Relaxed structures: CsLiSeO4

In CsLiSeO4, a fraction x of the Cs atoms was replaced by K. Every composition used one cell of 21 atoms with 3 of these sites, and the atoms and the lattice relaxed.

CsLiSeO4 (F-43m), relaxed in PBEsol:
{"group": "F-43m", "cell": {"a": 8.145}, "sites": [["Cs", "4b", 0, 0, 0.5], ["Li", "4c", 0.25, 0.25, 0.25], ["O", "16e", 0.1167, 0.1167, 0.1167], ["Se", "4a", 0, 0, 0]]}

CsLiSeO4 (F-43m), relaxed in r2SCAN+D3(BJ)-ATM:
{"group": "F-43m", "cell": {"a": 8.106}, "sites": [["Cs", "4a", 0, 0, 0], ["Li", "4d", 0.25, 0.25, 0.75], ["O", "16e", 0.1165, 0.1165, 0.6165], ["Se", "4b", 0, 0, 0.5]]}

Cs2KLi3Se3O12 (Imm2), unstable to distortion according to a learned potential, relaxed in PBEsol:
{"group": "Imm2", "cell": {"a": 5.697, "b": 17.072, "c": 8.209}, "sites": [["Cs", "4d", 0, 0.3401, 0.9921], ["K", "2a", 0, 0, 0.0593], ["Li", "2b", 0, 0.5, 0.251], ["Li", "4d", 0, 0.1701, 0.2495], ["O", "4c", 0.2384, 0, 0.6073], ["O", "4d", 0, 0.0776, 0.3751], ["O", "4d", 0, 0.2474, 0.4163], ["O", "4d", 0, 0.4026, 0.3555], ["O", "8e", 0.2357, 0.3466, 0.6138], ["Se", "2a", 0, 0, 0.4947], ["Se", "4d", 0, 0.3355, 0.4992]]}

Cs2KLi3Se3O12 (Imm2), unstable to distortion according to a learned potential, relaxed in r2SCAN:
{"group": "Imm2", "cell": {"a": 5.702, "b": 17.161, "c": 8.149}, "sites": [["Cs", "4d", 0, 0.3347, 0.0004], ["K", "2a", 0, 0, 0.9618], ["Li", "2b", 0, 0.5, 0.752], ["Li", "4d", 0, 0.1683, 0.7497], ["O", "4c", 0.2351, 0, 0.3903], ["O", "4d", 0, 0.077, 0.6236], ["O", "4d", 0, 0.2545, 0.6071], ["O", "4d", 0, 0.4103, 0.6244], ["O", "8e", 0.2346, 0.3391, 0.3849], ["Se", "2a", 0, 0, 0.5048], ["Se", "4d", 0, 0.3356, 0.5005]]}

Cs2KLi3Se3O12 (Imm2), unstable to distortion according to a learned potential, relaxed in r2SCAN+D3(BJ)-ATM:
{"group": "Imm2", "cell": {"a": 5.682, "b": 17.099, "c": 8.113}, "sites": [["Cs", "4d", 0, 0.3346, 0.9997], ["K", "2a", 0, 0, 0.0349], ["Li", "2b", 0, 0.5, 0.2479], ["Li", "4d", 0, 0.1683, 0.2504], ["O", "4c", 0.2355, 0, 0.6108], ["O", "4d", 0, 0.0773, 0.3765], ["O", "4d", 0, 0.2546, 0.3919], ["O", "4d", 0, 0.4108, 0.376], ["O", "8e", 0.2353, 0.3389, 0.6155], ["Se", "2a", 0, 0, 0.4956], ["Se", "4d", 0, 0.3356, 0.4996]]}

CsK2Li3Se3O12 (Imm2), unstable to distortion according to a learned potential, relaxed in PBEsol (doubtful: the cell's symmetry or starting geometry may have kept it from a lower structure):
{"group": "Imm2", "cell": {"a": 5.703, "b": 17.138, "c": 8.115}, "sites": [["Cs", "2a", 0, 0, 0.9986], ["K", "4d", 0, 0.3319, 0.0061], ["Li", "2b", 0, 0.5, 0.2511], ["Li", "4d", 0, 0.1656, 0.2494], ["O", "4c", 0.2362, 0, 0.617], ["O", "4d", 0, 0.0786, 0.3844], ["O", "4d", 0, 0.2521, 0.3852], ["O", "4d", 0, 0.4085, 0.3775], ["O", "8e", 0.2355, 0.332, 0.6157], ["Se", "2a", 0, 0, 0.5006], ["Se", "4d", 0, 0.3314, 0.4988]]}

CsK2Li3Se3O12 (Imm2), unstable to distortion according to a learned potential, relaxed in r2SCAN (doubtful: the cell's symmetry or starting geometry may have kept it from a lower structure):
{"group": "Imm2", "cell": {"a": 5.691, "b": 17.054, "c": 8.083}, "sites": [["Cs", "2a", 0, 0, 0.9994], ["K", "4d", 0, 0.329, 0.9975], ["Li", "2b", 0, 0.5, 0.2504], ["Li", "4d", 0, 0.1659, 0.2497], ["O", "4c", 0.2353, 0, 0.6166], ["O", "4d", 0, 0.0785, 0.3848], ["O", "4d", 0, 0.254, 0.3812], ["O", "4d", 0, 0.4103, 0.3853], ["O", "8e", 0.2341, 0.3297, 0.6172], ["Se", "2a", 0, 0, 0.5008], ["Se", "4d", 0, 0.3313, 0.5001]]}

CsK2Li3Se3O12 (Imm2), unstable to distortion according to a learned potential, relaxed in r2SCAN+D3(BJ)-ATM:
{"group": "Imm2", "cell": {"a": 5.726, "b": 17.031, "c": 7.88}, "sites": [["Cs", "2a", 0, 0, 0.0066], ["K", "4d", 0, 0.3146, 0.9838], ["Li", "2b", 0, 0.5, 0.2565], ["Li", "4d", 0, 0.1689, 0.2501], ["O", "4c", 0.233, 0, 0.6231], ["O", "4d", 0, 0.0788, 0.384], ["O", "4d", 0, 0.2709, 0.3398], ["O", "4d", 0, 0.4224, 0.4292], ["O", "8e", 0.2323, 0.3166, 0.6161], ["Se", "2a", 0, 0, 0.5039], ["Se", "4d", 0, 0.3324, 0.4992]]}

KLiSeO4 (Imm2), relaxed in HSE06:
{"group": "Imm2", "cell": {"a": 5.687, "b": 5.687, "c": 8.043}, "sites": [["K", "2a", 0, 0, 0.9999], ["Li", "2b", 0, 0.5, 0.75], ["O", "4c", 0.2334, 0, 0.3833], ["O", "4d", 0, 0.2334, 0.6167], ["Se", "2a", 0, 0, 0.5]]}

KLiSeO4 (Imm2), relaxed in PBEsol:
{"group": "Imm2", "cell": {"a": 5.694, "b": 5.694, "c": 8.058}, "sites": [["K", "2a", 0, 0, 0.9999], ["Li", "2b", 0, 0.5, 0.75], ["O", "4c", 0.2356, 0, 0.3823], ["O", "4d", 0, 0.2356, 0.6177], ["Se", "2a", 0, 0, 0.5]]}

KLiSeO4 (started in Imm2), relaxed in r2SCAN+D3(BJ)-ATM:
{"group": "I-4m2", "cell": {"a": 5.651, "c": 7.993}, "sites": [["K", "2b", 0, 0, 0.5], ["Li", "2d", 0, 0.5, 0.75], ["O", "8i", 0, 0.2357, 0.8822], ["Se", "2a", 0, 0, 0]]}
